Relaxed structures: In6Ga2Se7S

One point defect at a time was put into In6Ga2Se7S: S-on-Ga antisite (next to 1 In and 3 S); In interstitial. The perfect cell has 48 atoms. Its lattice was held, and the atoms relaxed.

In6Ga2Se7S (P3m1), relaxed in r2SCAN+D3(BJ):
{"group": "P3m1", "cell": {"a": 3.929, "c": 33.42}, "sites": [["Ga", "1b", "1/3", "2/3", 0.0827], ["Ga", "1c", "2/3", "1/3", 0.413], ["In", "1b", "1/3", "2/3", 0.1611], ["In", "1b", "1/3", "2/3", 0.581], ["In", "1b", "1/3", "2/3", 0.6643], ["In", "1c", "2/3", "1/3", 0.3347], ["In", "1c", "2/3", "1/3", 0.8387], ["In", "1c", "2/3", "1/3", 0.9219], ["S", "1c", "2/3", "1/3", 0.0555], ["Se", "1b", "1/3", "2/3", 0.2954], ["Se", "1b", "1/3", "2/3", 0.4455], ["Se", "1b", "1/3", "2/3", 0.7993], ["Se", "1b", "1/3", "2/3", 0.9612], ["Se", "1c", "2/3", "1/3", 0.2003], ["Se", "1c", "2/3", "1/3", 0.5416], ["Se", "1c", "2/3", "1/3", 0.7037]]}

In6Ga2Se7S (P3m1), relaxed in rVV10:
{"group": "P3m1", "cell": {"a": 4.021, "c": 33.248}, "sites": [["Ga", "1b", "1/3", "2/3", 0.0816], ["Ga", "1c", "2/3", "1/3", 0.4139], ["In", "1b", "1/3", "2/3", 0.1619], ["In", "1b", "1/3", "2/3", 0.5803], ["In", "1b", "1/3", "2/3", 0.6654], ["In", "1c", "2/3", "1/3", 0.3337], ["In", "1c", "2/3", "1/3", 0.8377], ["In", "1c", "2/3", "1/3", 0.9228], ["S", "1c", "2/3", "1/3", 0.054], ["Se", "1b", "1/3", "2/3", 0.2936], ["Se", "1b", "1/3", "2/3", 0.4473], ["Se", "1b", "1/3", "2/3", 0.7974], ["Se", "1b", "1/3", "2/3", 0.9628], ["Se", "1c", "2/3", "1/3", 0.2019], ["Se", "1c", "2/3", "1/3", 0.5401], ["Se", "1c", "2/3", "1/3", 0.7056]]}

In6Ga2Se7S (P3m1), relaxed in r2SCAN+rVV10:
{"group": "P3m1", "cell": {"a": 3.926, "c": 33.385}, "sites": [["Ga", "1b", "1/3", "2/3", 0.413], ["Ga", "1c", "2/3", "1/3", 0.0826], ["In", "1b", "1/3", "2/3", 0.3347], ["In", "1b", "1/3", "2/3", 0.8386], ["In", "1b", "1/3", "2/3", 0.9219], ["In", "1c", "2/3", "1/3", 0.1611], ["In", "1c", "2/3", "1/3", 0.5812], ["In", "1c", "2/3", "1/3", 0.6645], ["S", "1b", "1/3", "2/3", 0.0552], ["Se", "1b", "1/3", "2/3", 0.2004], ["Se", "1b", "1/3", "2/3", 0.5416], ["Se", "1b", "1/3", "2/3", 0.704], ["Se", "1c", "2/3", "1/3", 0.2953], ["Se", "1c", "2/3", "1/3", 0.4456], ["Se", "1c", "2/3", "1/3", 0.799], ["Se", "1c", "2/3", "1/3", 0.9613]]}

A neutral S-on-Ga antisite (next to 1 In and 3 S) in In6Ga2Se7S (P3m1), 48-atom cell, relaxed in r2SCAN+D3(BJ):
48
Lattice="0 6.8046 0 -5.8929 -3.4023 0 0 0 33.4201" pbc="T T T"
Se -3.922 -2.178 1.16
Se -5.872 1.242 1.24
Se -1.97 1.242 1.241
In -5.862 -1.045 2.505
In -1.98 -1.046 2.504
In -3.922 2.403 2.542
In -5.872 -1.057 5.293
In -1.968 -1.057 5.293
In -3.921 2.37 5.324
Se -5.892 1.214 6.614
Se -1.949 1.214 6.613
Se -3.92 -2.173 6.651
Se -5.887 -1.119 9.87
Se -1.957 -1.119 9.87
Se -3.922 2.282 9.869
In -3.922 -2.254 11.183
In -5.886 1.148 11.185
In -1.958 1.148 11.185
In -3.923 -2.263 13.969
In -5.886 1.14 13.97
In -1.959 1.14 13.97
Se -5.886 -1.129 15.291
Se -1.959 -1.129 15.29
Se -3.923 2.274 15.291
Se -1.965 1.075 18.575
Se -3.929 4.477 18.571
Se 0 4.478 18.576
Ga -5.892 -1.194 19.66
Ga -3.929 2.21 19.662
Ga -1.967 5.611 19.66
In -5.892 -1.203 22.279
In -3.929 2.202 22.282
In -1.967 5.602 22.279
Se -1.963 1.065 23.59
Se -3.93 4.469 23.597
Se -0.003 4.467 23.59
Se -3.931 2.01 26.736
Se -5.865 -1.274 26.811
Se -1.996 5.53 26.811
In -3.93 4.246 28.009
In -1.939 0.998 28.14
In -0.029 4.4 28.14
S -3.932 4.025 30.485
Ga -1.692 1.279 30.734
Ga -0.277 4.681 30.734
S -3.931 2.095 31.16
S -1.608 -0.671 31.782
S -0.362 2.731 31.783

A neutral S-on-Ga antisite (next to 1 In and 3 S) in In6Ga2Se7S (P3m1), 48-atom cell, relaxed in rVV10:
48
Lattice="0 6.9653 0 -6.0321 -3.4827 0 0 0 33.2479" pbc="T T T"
Se -4.014 -2.23 1.106
Se -6.013 1.267 1.195
Se -2.015 1.267 1.196
In -5.999 -1.073 2.478
In -2.029 -1.074 2.477
In -4.015 2.458 2.509
In -6.014 -1.084 5.317
In -2.015 -1.085 5.317
In -4.015 2.423 5.343
Se -4.014 -2.228 6.694
Se -6.031 1.241 6.658
Se -1.998 1.241 6.658
Se -6.026 -1.144 9.762
Se -2.003 -1.144 9.762
Se -4.014 2.338 9.762
In -4.014 -2.305 11.096
In -6.025 1.177 11.097
In -2.004 1.177 11.097
In -4.015 -2.316 13.933
In -6.025 1.167 13.934
In -2.004 1.167 13.934
Se -6.025 -1.156 15.274
Se -2.004 -1.156 15.274
Se -4.015 2.327 15.275
Se -2.011 1.103 18.406
Se -4.022 4.585 18.402
Se 0 4.586 18.406
Ga -6.031 -1.22 19.518
Ga -4.022 2.265 19.52
Ga -2.013 5.745 19.518
In -6.031 -1.229 22.19
In -4.022 2.256 22.193
In -2.013 5.736 22.19
Se -2.009 1.092 23.52
Se -4.022 4.577 23.527
Se -0.003 4.575 23.52
Se -4.023 2.095 26.535
Se -5.991 -1.301 26.602
Se -2.056 5.664 26.603
In -1.986 1.033 27.94
In -4.024 4.368 27.871
In -0.028 4.515 27.94
S -4.024 4.108 30.404
Ga -1.73 1.294 30.582
Ga -0.284 4.777 30.582
S -4.023 2.139 31.055
S -1.667 -0.71 31.634
S -0.348 2.772 31.634

A neutral S-on-Ga antisite (next to 1 In and 3 S) in In6Ga2Se7S (P3m1), 48-atom cell, relaxed in r2SCAN+rVV10:
48
Lattice="0 6.7997 0 -5.8887 -3.3998 0 0 0 33.3854" pbc="T T T"
Se -3.919 -2.176 1.15
Se -5.869 1.241 1.232
Se -1.97 1.241 1.233
In -5.858 -1.045 2.5
In -1.98 -1.045 2.5
In -3.919 2.402 2.538
In -5.87 -1.054 5.289
In -1.968 -1.054 5.289
In -3.919 2.37 5.32
Se -1.949 1.216 6.614
Se 0 4.616 6.614
Se -3.919 -2.169 6.65
Se -5.883 -1.118 9.852
Se -1.956 -1.118 9.852
Se -3.92 2.281 9.851
In -3.92 -2.252 11.169
In -5.883 1.148 11.171
In -1.957 1.148 11.171
In -3.92 -2.263 13.956
In -5.883 1.138 13.957
In -1.958 1.138 13.957
Se -5.883 -1.129 15.281
Se -1.958 -1.129 15.281
Se -3.92 2.271 15.282
Se -3.926 4.469 18.547
Se -1.963 1.07 18.552
Se 0 4.47 18.552
Ga -5.887 -1.198 19.64
Ga -3.926 2.205 19.642
Ga -1.965 5.602 19.64
In -5.887 -1.207 22.261
In -3.926 2.195 22.263
In -1.965 5.593 22.261
Se -1.961 1.059 23.575
Se -3.926 4.461 23.583
Se -0.002 4.459 23.575
Se -3.927 2.012 26.7
Se -5.861 -1.269 26.772
Se -1.993 5.53 26.772
In -3.927 4.248 27.976
In -1.936 1.001 28.107
In -0.029 4.4 28.107
S -3.929 4.029 30.453
Ga -1.688 1.28 30.701
Ga -0.277 4.68 30.701
S -3.927 2.099 31.133
S -1.606 -0.668 31.756
S -0.36 2.732 31.757

A neutral In interstitial in In6Ga2Se7S (P3m1), 48-atom cell, relaxed in r2SCAN+D3(BJ):
{"group": "P31m", "cell": {"a": 6.805, "c": 33.42}, "sites": [["Ga", "3c", 0, 0.3287, 0.5982], ["Ga", "3c", 0, 0.6666, 0.9211], ["In", "1a", 0, 0, 0.5053], ["In", "3c", 0, 0.3307, 0.6761], ["In", "3c", 0, 0.3333, 0.0748], ["In", "3c", 0, 0.3333, 0.1575], ["In", "3c", 0, 0.6666, 0.8432], ["In", "3c", 0, 0.6688, 0.3243], ["In", "3c", 0, 0.6743, 0.407], ["S", "3c", 0, 0.3333, 0.9476], ["Se", "3c", 0, 0.3332, 0.8041], ["Se", "3c", 0, 0.3348, 0.2856], ["Se", "3c", 0, 0.3405, 0.4481], ["Se", "3c", 0, 0.663, 0.5653], ["Se", "3c", 0, 0.6645, 0.7148], ["Se", "3c", 0, 0.6666, 0.0359], ["Se", "3c", 0, 0.6667, 0.1967]]}

A neutral In interstitial in In6Ga2Se7S (P3m1), 48-atom cell, relaxed in rVV10:
{"group": "P31m", "cell": {"a": 6.965, "c": 33.248}, "sites": [["Ga", "3c", 0, 0.3294, 0.5978], ["Ga", "3c", 0, 0.6666, 0.9222], ["In", "1a", 0, 0, 0.5057], ["In", "3c", 0, 0.3314, 0.6774], ["In", "3c", 0, 0.3333, 0.0737], ["In", "3c", 0, 0.3333, 0.158], ["In", "3c", 0, 0.6666, 0.8426], ["In", "3c", 0, 0.6685, 0.323], ["In", "3c", 0, 0.674, 0.4076], ["S", "3c", 0, 0.3333, 0.949], ["Se", "3c", 0, 0.3333, 0.8027], ["Se", "3c", 0, 0.3347, 0.2837], ["Se", "3c", 0, 0.3418, 0.4494], ["Se", "3c", 0, 0.6613, 0.5639], ["Se", "3c", 0, 0.6651, 0.7168], ["Se", "3c", 0, 0.6666, 0.0343], ["Se", "3c", 0, 0.6667, 0.1981]]}

A neutral In interstitial in In6Ga2Se7S (P3m1), 48-atom cell, relaxed in r2SCAN+rVV10:
{"group": "P31m", "cell": {"a": 6.8, "c": 33.385}, "sites": [["Ga", "3c", 0, 0.3284, 0.5981], ["Ga", "3c", 0, 0.6666, 0.9211], ["In", "1a", 0, 0, 0.5054], ["In", "3c", 0, 0.3302, 0.6761], ["In", "3c", 0, 0.3333, 0.0748], ["In", "3c", 0, 0.3333, 0.1576], ["In", "3c", 0, 0.6665, 0.843], ["In", "3c", 0, 0.6694, 0.3244], ["In", "3c", 0, 0.6745, 0.4071], ["S", "3c", 0, 0.3333, 0.9478], ["Se", "3c", 0, 0.3331, 0.8038], ["Se", "3c", 0, 0.3353, 0.2855], ["Se", "3c", 0, 0.3403, 0.4483], ["Se", "3c", 0, 0.6632, 0.565], ["Se", "3c", 0, 0.6642, 0.715], ["Se", "3c", 0, 0.6666, 0.0358], ["Se", "3c", 0, 0.6667, 0.197]]}
